Relaxed structures: WMoGe2Si2

Films of WMoGe2Si2 with (110) faces were cut to different thicknesses. Each has the bulk's composition, and bare surfaces. Indices refer to the conventional cell of the ordered crystal (P4/mmm). The in-plane lattice was held at the bulk's, and all atoms relaxed.

The (110) surface of WMoGe2Si2 (P4/mmm), 4.6 Å film, relaxed in r2SCAN:
12
Lattice="8.0037 0 0 0 4.6143 0 0 0 15.2962" pbc="T T F"
Ge 1.364 0 6.297
Ge 6.639 0 6.297
Si 2.75 2.307 6.472
Si 5.253 2.307 6.472
W 4.002 0 6.642
Mo 0 2.307 6.755
Mo 0 0 8.541
W 4.002 2.307 8.654
Si 2.75 0 8.824
Si 5.253 0 8.824
Ge 1.364 2.307 9
Ge 6.639 2.307 9

The (110) surface of WMoGe2Si2 (P4/mmm), 4.6 Å film, relaxed in PBEsol:
12
Lattice="8.007 0 0 0 4.5927 0 0 0 15.2962" pbc="T T F"
Ge 1.378 0 6.274
Ge 6.629 0 6.274
Si 2.737 2.296 6.477
Si 5.27 2.296 6.477
W 4.004 0 6.645
Mo 0 2.296 6.793
Mo 0 0 8.503
W 4.004 2.296 8.651
Si 2.737 0 8.819
Si 5.27 0 8.819
Ge 1.378 2.296 9.023
Ge 6.629 2.296 9.023

The (110) surface of WMoGe2Si2 (P4/mmm), 6.9 Å film, relaxed in r2SCAN:
18
Lattice="8.0037 0 0 0 4.6143 0 0 0 17.5924" pbc="T T F"
Ge 1.309 0 6.398
Ge 6.695 0 6.398
Si 2.776 2.307 6.453
Si 5.228 2.307 6.453
Mo 0 2.307 6.614
W 4.002 0 6.688
Mo 0 0 8.796
Si 2.698 0 8.796
Si 5.306 0 8.796
Ge 1.34 2.307 8.796
W 4.002 2.307 8.796
Ge 6.663 2.307 8.796
W 4.002 0 10.905
Mo 0 2.307 10.978
Si 2.776 2.307 11.14
Si 5.228 2.307 11.14
Ge 1.309 0 11.194
Ge 6.695 0 11.194

The (110) surface of WMoGe2Si2 (P4/mmm), 6.9 Å film, relaxed in PBEsol:
18
Lattice="8.007 0 0 0 4.5927 0 0 0 17.5924" pbc="T T F"
Ge 1.316 0 6.413
Ge 6.691 0 6.413
Si 2.764 2.296 6.462
Si 5.243 2.296 6.462
Mo 0 2.296 6.624
W 4.004 0 6.694
Mo 0 0 8.796
Si 2.691 0 8.796
Si 5.316 0 8.796
Ge 1.342 2.296 8.796
W 4.004 2.296 8.796
Ge 6.665 2.296 8.796
W 4.004 0 10.899
Mo 0 2.296 10.968
Si 2.764 2.296 11.13
Si 5.243 2.296 11.13
Ge 1.316 0 11.18
Ge 6.691 0 11.18

The (110) surface of WMoGe2Si2 (P4/mmm), 9.2 Å film, relaxed in r2SCAN:
24
Lattice="8.0037 0 0 0 4.6143 0 0 0 19.8887" pbc="T T F"
Ge 1.313 0 6.367
Ge 6.69 0 6.367
Si 2.781 2.307 6.489
Si 5.223 2.307 6.489
Mo 0 2.307 6.563
W 4.002 0 6.667
Mo 0 0 8.773
Si 2.699 0 8.782
Si 5.304 0 8.782
Ge 1.336 2.307 8.762
W 4.002 2.307 8.849
Ge 6.668 2.307 8.762
W 4.002 0 11.04
Ge 1.336 0 11.126
Ge 6.668 0 11.126
Mo 0 2.307 11.116
Si 2.699 2.307 11.107
Si 5.304 2.307 11.107
W 4.002 2.307 13.222
Mo 0 0 13.325
Si 2.781 0 13.399
Si 5.223 0 13.399
Ge 1.313 2.307 13.522
Ge 6.69 2.307 13.522

The (110) surface of WMoGe2Si2 (P4/mmm), 9.2 Å film, relaxed in PBEsol:
24
Lattice="8.007 0 0 0 4.5927 0 0 0 19.8887" pbc="T T F"
Ge 1.318 0 6.384
Ge 6.689 0 6.384
Si 2.772 2.296 6.494
Si 5.235 2.296 6.494
Mo 0 2.296 6.583
W 4.004 0 6.675
Mo 0 0 8.787
Si 2.695 0 8.785
Si 5.312 0 8.785
Ge 1.337 2.296 8.77
Ge 6.67 2.296 8.77
W 4.004 2.296 8.854
W 4.004 0 11.034
Ge 1.337 0 11.119
Ge 6.67 0 11.119
Mo 0 2.296 11.102
Si 2.695 2.296 11.104
Si 5.312 2.296 11.104
W 4.004 2.296 13.214
Mo 0 0 13.305
Si 2.772 0 13.394
Si 5.235 0 13.394
Ge 1.318 2.296 13.504
Ge 6.689 2.296 13.504
